Relaxed structures: Pt5Ni4

Films of Pt5Ni4 with (001) faces were cut to different thicknesses. Each has the bulk's composition, and bare surfaces. Indices refer to the conventional cell of the ordered crystal (C2/m). On the cubic axes of the simpler crystal in which Ni and Pt aren't told apart, (001) is of the type {210}. The in-plane lattice was held at the bulk's, and all atoms relaxed.

Pt5Ni4 (C2/m), spin-polarized, relaxed in r2SCAN:
{"group": "C2/m", "cell": {"a": 8.442, "b": 3.758, "c": 8.039, "beta": 108.38}, "sites": [["Ni", "4i", 0.1637, 0.5, 0.5563], ["Ni", "4i", 0.1654, 0.5, 0.8882], ["Pt", "2a", 0, 0, 0], ["Pt", "4i", 0.0082, 0, 0.3397], ["Pt", "4i", 0.1772, 0.5, 0.2239]]}

The (001) surface of Pt5Ni4 (C2/m), 7.6 Å film, spin-polarized, relaxed in r2SCAN:
9
Lattice="4.6206 -0.01 0 -1.5208 3.4366 0 0 0 19.712" pbc="T T F"
Ni 3.758 1.663 6.711
Pt 1.53 2.732 7.283
Pt 0.712 0.315 8.109
Ni 3.066 1.357 9.013
Pt 0.761 2.392 9.856
Ni 3.077 3.416 10.699
Pt 2.331 1.032 11.603
Pt -0.008 2.051 12.429
Ni 2.385 3.11 13.001

The (001) surface of Pt5Ni4 (C2/m), 7.6 Å film, spin-polarized, relaxed in PBEsol:
9
Lattice="4.5984 0 0 -1.5062 3.4035 0 0 0 19.712" pbc="T T F"
Ni 3.76 1.664 6.738
Pt 1.539 2.716 7.289
Pt 0.729 0.323 8.121
Ni 3.05 1.35 9.048
Pt 0.763 2.372 9.856
Ni 3.073 3.395 10.664
Pt 2.302 1.019 11.591
Pt -0.014 2.029 12.423
Ni 2.364 3.081 12.974

The (001) surface of Pt5Ni4 (C2/m), 15.1 Å film, spin-polarized, relaxed in r2SCAN:
18
Lattice="4.6206 -0.01 0 -1.5208 3.4366 0 0 0 27.273" pbc="T T F"
Ni 3.771 1.669 6.68
Pt 1.524 2.729 7.228
Pt 0.709 0.314 8.091
Ni 3.06 1.354 8.952
Pt 0.756 2.389 9.834
Ni 3.074 3.415 10.66
Pt 2.36 1.045 11.531
Pt 0.031 2.069 12.416
Ni 2.331 3.086 13.196
Ni 1.473 0.652 14.077
Pt 3.773 1.67 14.857
Pt 1.444 2.694 15.742
Ni 0.73 0.323 16.613
Pt 3.048 1.349 17.439
Ni 0.744 2.384 18.321
Pt 3.095 3.425 19.182
Pt 2.28 1.009 20.045
Ni 0.033 2.069 20.593

The (001) surface of Pt5Ni4 (C2/m), 15.1 Å film, spin-polarized, relaxed in PBEsol:
18
Lattice="4.5984 0 0 -1.5062 3.4035 0 0 0 27.273" pbc="T T F"
Ni 3.756 1.662 6.743
Pt 1.534 2.714 7.288
Pt 0.725 0.321 8.123
Ni 3.037 1.344 9.047
Pt 0.731 2.358 9.862
Ni 3.055 3.387 10.699
Pt 2.335 1.033 11.553
Pt 0.008 2.039 12.417
Ni 2.3 3.053 13.213
Ni 1.494 0.661 14.06
Pt 3.785 1.675 14.856
Pt 1.459 2.681 15.72
Ni 0.739 0.327 16.574
Pt 3.063 1.356 17.411
Ni 0.757 2.37 18.226
Pt 3.068 3.393 19.15
Pt 2.26 1 19.985
Ni 0.038 2.052 20.53

The (001) surface of Pt5Ni4 (C2/m), 22.7 Å film, spin-polarized, relaxed in r2SCAN:
27
Lattice="4.6206 -0.01 0 -1.5208 3.4366 0 0 0 34.8341" pbc="T T F"
Ni 3.762 1.665 6.646
Pt 1.515 2.725 7.196
Pt 0.699 0.31 8.053
Ni 3.05 1.35 8.921
Pt 0.743 2.384 9.798
Ni 3.059 3.408 10.627
Pt 2.344 1.037 11.502
Pt 0.012 2.06 12.373
Ni 2.302 3.073 13.173
Ni 1.458 0.645 14.047
Pt 3.759 1.663 14.816
Pt 1.424 2.685 15.717
Ni 0.712 0.315 16.566
Pt 3.043 1.347 17.417
Ni 0.753 2.388 18.268
Pt 0.041 0.018 19.118
Pt 2.327 1.03 20.018
Ni 0.007 2.058 20.787
Ni 2.263 3.056 21.661
Pt 1.453 0.643 22.461
Pt 3.742 1.656 23.332
Ni 1.506 2.721 24.207
Pt 0.722 0.32 25.036
Ni 3.035 1.343 25.913
Pt 0.766 2.394 26.781
Pt 3.05 3.405 27.638
Ni 2.324 1.028 28.188

The (001) surface of Pt5Ni4 (C2/m), 22.7 Å film, spin-polarized, relaxed in PBEsol:
27
Lattice="4.5984 0 0 -1.5062 3.4035 0 0 0 34.8341" pbc="T T F"
Ni 3.754 1.661 6.739
Pt 1.531 2.712 7.284
Pt 0.722 0.32 8.118
Ni 3.036 1.344 9.042
Pt 0.729 2.358 9.857
Ni 3.053 3.386 10.698
Pt 2.335 1.033 11.549
Pt 0.01 2.039 12.408
Ni 2.294 3.05 13.214
Ni 1.484 0.657 14.062
Pt 3.778 1.672 14.849
Pt 1.453 2.678 15.719
Ni 0.722 0.32 16.574
Pt 3.031 1.341 17.417
Ni 0.742 2.363 18.26
Pt 0.011 0.005 19.115
Pt 2.284 1.011 19.985
Ni -0.02 2.026 20.772
Ni 2.263 3.036 21.62
Pt 1.454 0.644 22.426
Pt 3.727 1.65 23.285
Ni 1.503 2.7 24.136
Pt 0.735 0.325 24.978
Ni 3.026 1.339 25.793
Pt 0.742 2.363 26.716
Pt 3.025 3.374 27.55
Ni 2.309 1.022 28.095
